Relaxed structures: Co4HfNbSi4

Biaxial strain was applied to Co4HfNbSi4 in the (010) plane. Positive strain is tensile. Indices refer to the conventional cell of the ordered crystal (Cmmm). On the tetragonal axes of the simpler crystal in which Nb and Hf aren't told apart, (010) is of the type {001}. The atoms and the rest of the lattice relaxed, so that the only stress is the imposed one.

Co4HfNbSi4 (Cmmm), relaxed in PBE (GPAW):
{"group": "Cmmm", "cell": {"a": 5.21, "b": 9.707, "c": 5.211}, "sites": [["Co", "8m", 0.25, 0.25, 0.2516], ["Hf", "2a", 0, 0, 0], ["Nb", "2c", 0, 0.5, 0.5], ["Si", "4i", 0, 0.3799, 0], ["Si", "4j", 0, 0.1192, 0.5]]}

Co4HfNbSi4 (Cmmm), relaxed in r2SCAN (GPAW):
{"group": "Cmmm", "cell": {"a": 5.174, "b": 9.643, "c": 5.175}, "sites": [["Co", "8m", 0.25, 0.25, 0.2516], ["Hf", "2a", 0, 0, 0], ["Nb", "2c", 0, 0.5, 0.5], ["Si", "4i", 0, 0.3794, 0], ["Si", "4j", 0, 0.1198, 0.5]]}

Co4HfNbSi4 (Cmmm), relaxed in LDA (SIESTA):
{"group": "Cmmm", "cell": {"a": 5.117, "b": 9.518, "c": 5.119}, "sites": [["Co", "8m", 0.25, 0.25, 0.2515], ["Hf", "2a", 0, 0, 0], ["Nb", "2c", 0, 0.5, 0.5], ["Si", "4i", 0, 0.3796, 0], ["Si", "4j", 0, 0.1196, 0.5]]}

Co4HfNbSi4 (Cmmm), +0.8% biaxial strain in the (010) plane, relaxed in PBE (GPAW):
{"group": "Cmmm", "cell": {"a": 5.252, "b": 9.648, "c": 5.253}, "sites": [["Co", "8m", 0.25, 0.25, 0.2516], ["Hf", "2a", 0, 0, 0], ["Nb", "2c", 0, 0.5, 0.5], ["Si", "4i", 0, 0.3793, 0], ["Si", "4j", 0, 0.1199, 0.5]]}

Co4HfNbSi4 (Cmmm), +0.8% biaxial strain in the (010) plane, relaxed in LDA (SIESTA):
{"group": "Cmmm", "cell": {"a": 5.158, "b": 9.458, "c": 5.16}, "sites": [["Co", "8m", 0.25, 0.25, 0.2514], ["Hf", "2a", 0, 0, 0], ["Nb", "2c", 0, 0.5, 0.5], ["Si", "4i", 0, 0.379, 0], ["Si", "4j", 0, 0.1203, 0.5]]}

Co4HfNbSi4 (Cmmm), +1.6% biaxial strain in the (010) plane, relaxed in PBE (GPAW):
{"group": "Cmmm", "cell": {"a": 5.294, "b": 9.589, "c": 5.295}, "sites": [["Co", "8m", 0.25, 0.25, 0.2516], ["Hf", "2a", 0, 0, 0], ["Nb", "2c", 0, 0.5, 0.5], ["Si", "4i", 0, 0.3787, 0], ["Si", "4j", 0, 0.1205, 0.5]]}

Co4HfNbSi4 (Cmmm), +1.6% biaxial strain in the (010) plane, relaxed in LDA (SIESTA):
{"group": "Cmmm", "cell": {"a": 5.199, "b": 9.398, "c": 5.201}, "sites": [["Co", "8m", 0.25, 0.25, 0.2516], ["Hf", "2a", 0, 0, 0], ["Nb", "2c", 0, 0.5, 0.5], ["Si", "4i", 0, 0.3783, 0], ["Si", "4j", 0, 0.121, 0.5]]}

Co4HfNbSi4 (Cmmm), +2.4% biaxial strain in the (010) plane, relaxed in PBE (GPAW):
{"group": "Cmmm", "cell": {"a": 5.335, "b": 9.526, "c": 5.337}, "sites": [["Co", "8m", 0.25, 0.25, 0.2517], ["Hf", "2a", 0, 0, 0], ["Nb", "2c", 0, 0.5, 0.5], ["Si", "4i", 0, 0.378, 0], ["Si", "4j", 0, 0.1213, 0.5]]}

Co4HfNbSi4 (Cmmm), +2.4% biaxial strain in the (010) plane, relaxed in r2SCAN (GPAW):
{"group": "Cmmm", "cell": {"a": 5.298, "b": 9.472, "c": 5.3}, "sites": [["Co", "8m", 0.25, 0.25, 0.2516], ["Hf", "2a", 0, 0, 0], ["Nb", "2c", 0, 0.5, 0.5], ["Si", "4i", 0, 0.3776, 0], ["Si", "4j", 0, 0.1217, 0.5]]}

Co4HfNbSi4 (Cmmm), +2.4% biaxial strain in the (010) plane, relaxed in LDA (SIESTA):
{"group": "Cmmm", "cell": {"a": 5.24, "b": 9.335, "c": 5.242}, "sites": [["Co", "8m", 0.25, 0.25, 0.2516], ["Hf", "2a", 0, 0, 0], ["Nb", "2c", 0, 0.5, 0.5], ["Si", "4i", 0, 0.3775, 0], ["Si", "4j", 0, 0.1218, 0.5]]}

Co4HfNbSi4 (Cmmm), +2.4% biaxial strain in the (010) plane, other dimensions held, relaxed in PBE (GPAW):
{"group": "Cmmm", "cell": {"a": 5.335, "b": 9.707, "c": 5.337}, "sites": [["Co", "8m", 0.25, 0.25, 0.2517], ["Hf", "2a", 0, 0, 0], ["Nb", "2c", 0, 0.5, 0.5], ["Si", "4i", 0, 0.3785, 0], ["Si", "4j", 0, 0.1207, 0.5]]}

Co4HfNbSi4 (Cmmm), +2.4% biaxial strain in the (010) plane, other dimensions held, relaxed in LDA (SIESTA):
{"group": "Cmmm", "cell": {"a": 5.24, "b": 9.518, "c": 5.242}, "sites": [["Co", "8m", 0.25, 0.25, 0.2515], ["Hf", "2a", 0, 0, 0], ["Nb", "2c", 0, 0.5, 0.5], ["Si", "4i", 0, 0.378, 0], ["Si", "4j", 0, 0.1212, 0.5]]}
